Relaxed structures: Y2Sc4O9

The amount of S in Y2Sc4O9 was varied, by putting it in place of one O atom (site 7 of 9) in cells of 45, 30 and 15 atoms. In each cell the atoms and the lattice relaxed.

Y2Sc4O9 (Cm), relaxed in r2SCAN:
{"group": "Cm", "cell": {"a": 13.524, "b": 3.284, "c": 8.186, "beta": 99.52}, "sites": [["O", "2a", 0.0008, 0.5, 0.0072], ["O", "2a", 0.0403, 0.5, 0.678], ["O", "2a", 0.1274, 0, 0.2927], ["O", "2a", 0.1685, 0, 0.9471], ["O", "2a", 0.2126, 0, 0.6106], ["O", "2a", 0.313, 0.5, 0.3623], ["O", "2a", 0.3211, 0.5, 0.0073], ["O", "2a", 0.3742, 0.5, 0.7082], ["O", "2a", 0.4788, 0, 0.3722], ["Sc", "2a", 0.025, 0, 0.8216], ["Sc", "2a", 0.1312, 0.5, 0.499], ["Sc", "2a", 0.2993, 0, 0.849], ["Sc", "2a", 0.3658, 0, 0.514], ["Y", "2a", 0.1851, 0.5, 0.1335], ["Y", "2a", 0.4566, 0.5, 0.1972]]}

Y2Sc4O9 (Cm), relaxed in HSE12s:
{"group": "Cm", "cell": {"a": 13.467, "b": 3.27, "c": 8.142, "beta": 99.43}, "sites": [["O", "2a", 0.0011, 0.5, 0.0075], ["O", "2a", 0.0422, 0.5, 0.6794], ["O", "2a", 0.1268, 0, 0.2933], ["O", "2a", 0.1688, 0, 0.9483], ["O", "2a", 0.2136, 0, 0.6099], ["O", "2a", 0.3121, 0.5, 0.3615], ["O", "2a", 0.3213, 0.5, 0.007], ["O", "2a", 0.3749, 0.5, 0.7077], ["O", "2a", 0.478, 0, 0.3723], ["Sc", "2a", 0.0256, 0, 0.8218], ["Sc", "2a", 0.1308, 0.5, 0.4987], ["Sc", "2a", 0.2994, 0, 0.8492], ["Sc", "2a", 0.3637, 0, 0.5127], ["Y", "2a", 0.185, 0.5, 0.1333], ["Y", "2a", 0.4566, 0.5, 0.1975]]}

S substituting for O (site 7 of 9) in Y2Sc4O9 (Cm), 3.7% S, relaxed in r2SCAN:
45
Lattice="-1.45 0 8.134 6.8197 -4.9789 0.0502 6.8197 4.9789 0.0502" pbc="T T T"
O 6.893 -3.343 0.076
O 6.893 3.343 0.076
O 4.434 -1.722 0.391
O 4.434 1.722 0.391
O 11.315 0 0.603
Sc 2.528 -1.651 1.161
Sc 2.528 1.651 1.161
Sc 9.352 0 1.377
Sc 6.141 -1.599 1.556
Sc 13.081 0 1.622
Sc 6.141 1.599 1.556
O 5.151 0 2.249
O 1.436 0 2.274
O 8.034 -1.473 2.493
O 8.034 1.473 2.493
O 5.939 -3.295 2.756
O 5.939 3.295 2.756
O 3.243 -1.878 3.146
O 3.243 1.878 3.146
O 10.332 0 3.296
Sc 3.761 0 3.798
Sc 7.92 -3.193 3.992
Sc 7.92 3.193 3.992
Sc 8.408 0 4.146
Sc 4.425 -3.277 4.206
Sc 4.425 3.277 4.206
S 6.038 0 4.723
O 1.905 0 4.951
O 6.296 -3.37 5.261
O 8.466 -1.673 5.341
O 8.466 1.673 5.341
O 6.296 3.37 5.261
O 4.056 -1.847 5.867
O 10.873 0 5.858
O 4.056 1.847 5.867
Y -0.633 0 6.64
Y 6.216 -1.708 6.676
Y 6.216 1.708 6.676
Y 3.13 0 7.021
Y 9.83 -1.62 7.174
Y 9.83 1.62 7.174
O 1.094 0 7.972
O 5.304 0 8.086
O 7.796 -1.609 8.2
O 7.796 1.609 8.2

S substituting for O (site 7 of 9) in Y2Sc4O9 (Cm), 3.7% S, relaxed in PBEsol:
45
Lattice="-1.4364 0 8.0844 6.7734 -4.9519 0.053 6.7734 4.9519 0.053" pbc="T T T"
O 6.842 -3.325 0.07
O 6.842 3.325 0.07
O 4.406 -1.706 0.392
O 4.406 1.706 0.392
O 11.236 0 0.603
Sc 2.51 -1.641 1.158
Sc 2.51 1.641 1.158
Sc 9.285 0 1.376
Sc 6.109 -1.587 1.547
Sc 6.109 1.587 1.547
Sc 12.994 0 1.616
O 5.119 0 2.244
O 1.428 0 2.265
O 7.99 -1.465 2.488
O 7.99 1.465 2.488
O 5.911 -3.275 2.741
O 5.911 3.275 2.741
O 3.221 -1.868 3.13
O 3.221 1.868 3.13
O 10.274 0 3.275
Sc 3.729 0 3.794
Sc 7.86 -3.175 3.964
Sc 7.86 3.175 3.964
Sc 8.368 0 4.145
Sc 4.398 -3.255 4.181
Sc 4.398 3.255 4.181
S 6.004 0 4.68
O 1.879 0 4.928
O 6.244 -3.351 5.229
O 6.244 3.351 5.229
O 8.397 -1.669 5.328
O 8.397 1.669 5.328
O 4.028 -1.822 5.826
O 10.789 0 5.82
O 4.028 1.822 5.826
Y 6.186 -1.693 6.629
Y -0.626 0 6.598
Y 6.186 1.693 6.629
Y 3.112 0 6.981
Y 9.77 -1.614 7.138
Y 9.77 1.614 7.138
O 1.088 0 7.927
O 5.28 0 8.042
O 7.749 -1.603 8.155
O 7.749 1.603 8.155

S substituting for O (site 7 of 9) in Y2Sc4O9 (Cm), 3.7% S, relaxed in HSE06:
45
Lattice="-1.4579 0 8.1294 6.7899 -4.9899 0.0383 6.7899 4.9899 0.0383" pbc="T T T"
O 6.903 -3.356 0.084
O 9.203 -1.604 0.068
O 9.203 1.604 0.068
O 6.903 3.356 0.084
O 4.419 -1.727 0.364
O 4.419 1.727 0.364
O 11.278 0 0.591
Sc 2.515 -1.644 1.127
Sc 2.515 1.644 1.127
Sc 9.316 0 1.375
Sc 6.108 -1.605 1.543
Sc 6.108 1.605 1.543
Sc 13.042 0 1.603
O 1.468 0 2.244
O 5.121 0 2.22
O 7.972 -1.451 2.499
O 7.972 1.451 2.499
O 5.922 -3.307 2.748
O 5.922 3.307 2.748
O 3.217 -1.9 3.122
O 3.217 1.9 3.122
O 10.269 0 3.3
Sc 3.701 0 3.715
Sc 7.883 -3.178 3.984
Sc 7.883 3.178 3.984
Sc 8.326 0 4.122
Sc 4.404 -3.286 4.201
Sc 4.404 3.286 4.201
S 5.948 0 4.726
O 1.917 0 4.917
O 6.269 -3.384 5.254
O 8.391 -1.663 5.334
O 8.391 1.663 5.334
O 6.269 3.384 5.254
O 4.032 -1.901 5.868
O 10.813 0 5.856
O 4.032 1.901 5.868
Y -0.653 0 6.639
Y 6.176 -1.717 6.661
Y 6.176 1.717 6.661
Y 3.127 0 6.988
Y 9.765 -1.615 7.154
Y 9.765 1.615 7.154
O 1.094 0 7.934
O 5.264 0 8.056

S substituting for O (site 7 of 9) in Y2Sc4O9 (Cm), 3.7% S, relaxed in HSE12s:
45
Lattice="-1.452 0 8.1096 6.7563 -4.9831 0.0371 6.7563 4.9831 0.0371" pbc="T T T"
O 6.894 -3.353 0.097
O 9.157 -1.596 0.071
O 9.157 1.596 0.071
O 6.894 3.353 0.097
O 4.4 -1.73 0.356
O 4.4 1.73 0.356
O 11.231 0 0.59
Sc 2.496 -1.643 1.115
Sc 2.496 1.643 1.115
Sc 9.27 0 1.377
Sc 6.075 -1.603 1.534
Sc 6.075 1.603 1.534
Sc 12.987 0 1.596
O 1.48 0 2.243
O 5.082 0 2.201
O 7.926 -1.442 2.496
O 7.926 1.442 2.496
O 5.901 -3.304 2.742
O 5.901 3.304 2.742
O 3.192 -1.908 3.113
O 3.192 1.908 3.113
O 10.214 0 3.297
Sc 3.659 0 3.675
Sc 7.842 -3.167 3.972
Sc 7.842 3.167 3.972
Sc 8.27 0 4.107
Sc 4.382 -3.283 4.193
Sc 4.382 3.283 4.193
S 5.892 0 4.713
O 1.908 0 4.905
O 6.239 -3.38 5.242
O 6.239 3.38 5.242
O 8.335 -1.653 5.326
O 8.335 1.653 5.326
O 10.763 0 5.842
O 4.013 -1.915 5.859
O 4.013 1.915 5.859
Y 6.149 -1.715 6.641
Y -0.642 0 6.618
Y 6.149 1.715 6.641
Y 3.117 0 6.963
Y 9.711 -1.608 7.135
Y 9.711 1.608 7.135
O 1.094 0 7.912
O 5.237 0 8.037

S substituting for O (site 7 of 9) in Y2Sc4O9 (Cm), 5.56% S, relaxed in r2SCAN:
30
Lattice="-0.0099 -6.7141 -0.5587 6.9686 -1.6639 -0.192 -1.5999 4.0392 8.4667" pbc="T T T"
O 4.627 -5.003 0.069
O 4.534 -1.744 0.226
Sc 2.582 -5.105 0.855
Sc 2.568 -1.803 1.096
Sc 6.388 -1.774 1.096
Sc 6.303 -5.261 1.271
O 1.357 -3.65 1.935
O 1.447 -0.16 2.212
O 6.181 -3.411 2.261
O 5.704 -0.394 2.381
O 3.494 -5.123 2.724
O 3.421 -2.062 2.989
Sc 4.675 -3.546 3.587
Sc 4.222 -0.301 3.781
Sc 1.802 -4.081 3.918
Sc 0.789 -0.758 4.048
S -0.794 -4 4.308
O -0.995 -0.795 5.046
O 1.382 -2.35 5.135
O 3.533 -4.086 5.282
O 1.396 0.76 5.272
O 3.953 -0.755 5.768
Y -0.589 -2.501 6.471
Y -0.832 0.779 6.711
Y 2.99 -2.534 6.841
Y 2.937 0.771 7.078
O 5.354 -2.704 7.74
O 1.005 -2.634 7.887
O 0.89 0.683 8.094
O -1.542 2.503 8.122

S substituting for O (site 7 of 9) in Y2Sc4O9 (Cm), 5.56% S, relaxed in PBEsol:
30
Lattice="-0.0084 -6.687 -0.5535 6.9107 -1.6587 -0.1896 -1.5865 4.0208 8.4151" pbc="T T T"
O 4.587 -4.984 0.07
O 4.495 -1.738 0.231
Sc 2.559 -5.082 0.843
Sc 2.542 -1.796 1.086
Sc 6.345 -1.761 1.091
Sc 6.247 -5.24 1.282
O 1.347 -3.635 1.919
O 1.446 -0.149 2.203
O 6.154 -3.392 2.26
O 5.648 -0.397 2.371
O 3.467 -5.091 2.708
O 3.375 -2.056 2.98
Sc 4.637 -3.523 3.567
Sc 4.168 -0.292 3.758
Sc 1.789 -4.071 3.895
Sc 0.788 -0.77 4.023
S -0.788 -3.987 4.267
O -0.984 -0.796 5.02
O 1.368 -2.358 5.111
O 1.379 0.752 5.245
O 3.515 -4.077 5.257
O 3.92 -0.757 5.734
Y -0.588 -2.499 6.427
Y -0.819 0.774 6.662
Y 2.969 -2.529 6.804
Y 2.918 0.765 7.039
O 5.315 -2.699 7.692
O 0.997 -2.63 7.839
O 0.886 0.68 8.044
O -1.532 2.488 8.067

S substituting for O (site 7 of 9) in Y2Sc4O9 (Cm), 5.56% S, relaxed in HSE06:
30
Lattice="-0.0113 -6.6979 -0.5548 6.9781 -1.6586 -0.1888 -1.5988 4.0257 8.4489" pbc="T T T"
O 2.618 -6.652 -0.57
O 4.641 -4.987 0.067
O 4.545 -1.737 0.214
Sc 2.592 -5.092 0.861
Sc 2.58 -1.795 1.099
Sc 6.392 -1.774 1.091
Sc 6.316 -5.249 1.271
O 1.359 -3.648 1.939
O 1.441 -0.174 2.205
O 6.178 -3.407 2.259
O 5.728 -0.388 2.382
O 3.502 -5.124 2.722
O 3.449 -2.052 2.974
Sc 4.678 -3.546 3.589
Sc 4.247 -0.307 3.776
Sc 1.795 -4.077 3.919
Sc 0.777 -0.753 4.042
S -0.797 -3.989 4.315
O -0.998 -0.802 5.043
O 1.38 -2.34 5.123
O 3.509 -4.076 5.262
O 1.386 0.758 5.264
O 3.963 -0.751 5.761
Y -0.57 -2.495 6.468
Y -0.84 0.776 6.708
Y 2.997 -2.528 6.826
Y 2.932 0.767 7.06
O 5.363 -2.703 7.723
O 0.891 0.678 8.084
O -1.53 2.503 8.102

S substituting for O (site 7 of 9) in Y2Sc4O9 (Cm), 5.56% S, relaxed in HSE12s:
30
Lattice="-0.0097 -6.674 -0.5535 6.9557 -1.6544 -0.1866 -1.5925 4.0118 8.4277" pbc="T T T"
O 2.609 -6.63 -0.568
O 4.625 -4.969 0.069
O 4.531 -1.734 0.214
Sc 2.584 -5.076 0.86
Sc 2.567 -1.792 1.097
Sc 6.37 -1.766 1.09
Sc 6.301 -5.224 1.257
O 1.359 -3.629 1.931
O 1.439 -0.17 2.198
O 6.165 -3.393 2.26
O 5.709 -0.383 2.376
O 3.49 -5.103 2.719
O 3.434 -2.047 2.972
Sc 4.665 -3.537 3.583
Sc 4.233 -0.309 3.767
Sc 1.795 -4.061 3.907
Sc 0.773 -0.754 4.026
S -0.792 -3.975 4.305
O -0.995 -0.801 5.031
O 1.376 -2.333 5.113
O 1.382 0.753 5.25
O 3.5 -4.062 5.251
O 3.953 -0.75 5.749
Y -0.566 -2.487 6.453
Y -0.832 0.771 6.688
Y 2.988 -2.519 6.81
Y 2.922 0.762 7.04
O 5.347 -2.694 7.709
O 0.89 0.672 8.062
O -1.52 2.489 8.093

S substituting for O (site 7 of 9) in Y2Sc4O9 (Cm), 11.1% S, relaxed in r2SCAN:
15
Lattice="0 -3.3581 0 -7.2109 1.679 0.178 1.8043 0 -8.2618" pbc="T T T"
O 1.537 -1.679 -8.181
O -0.773 0 -7.889
Sc -2.606 0 -7.039
Sc 0.893 0 -6.546
O -4.281 -1.679 -5.766
O 0.263 -1.679 -5.629
O -1.928 0 -5.101
Sc -3.9 0 -4.307
Sc -1.119 -1.679 -4.024
O -3.167 -1.679 -3.288
S -5.869 0 -2.796
O -1.318 0 -2.288
Y -2.52 -1.679 -1.106
Y -6.632 -1.679 -0.961
O -4.621 -1.679 0.072

S substituting for O (site 7 of 9) in Y2Sc4O9 (Cm), 11.1% S, relaxed in PBEsol:
15
Lattice="0 -3.3374 0 -7.1005 1.6687 0.1863 1.7866 0 -8.2451" pbc="T T T"
O 1.522 -1.669 -8.153
O -0.758 0 -7.864
Sc -2.594 0 -7.012
Sc 0.888 0 -6.538
O -4.16 -1.669 -5.796
O 0.335 -1.669 -5.58
O -1.866 0 -5.087
Sc -3.847 0 -4.312
Sc -1.091 -1.669 -4.002
O -3.132 -1.669 -3.3
S -5.76 0 -2.754
O -1.326 0 -2.278
Y -2.519 -1.669 -1.103
Y -6.55 -1.669 -0.943
O -4.553 -1.669 0.065

S substituting for O (site 7 of 9) in Y2Sc4O9 (Cm), 11.1% S, relaxed in HSE12s:
15
Lattice="0 -3.3431 0 -7.2182 1.6715 0.1842 1.8145 0 -8.2121" pbc="T T T"
O 1.549 -1.672 -8.136
O -0.756 0 -7.856
Sc -2.567 0 -7.003
Sc 0.897 0 -6.506
O -4.316 -1.672 -5.686
O 0.231 -1.672 -5.609
O -1.948 0 -5.068
Sc -3.895 0 -4.268
Sc -1.125 -1.672 -4.006
O -3.153 -1.672 -3.251
S -5.882 0 -2.781
O -1.298 0 -2.276
Y -2.495 -1.672 -1.101
Y -6.628 -1.672 -0.951
O -4.624 -1.672 0.091
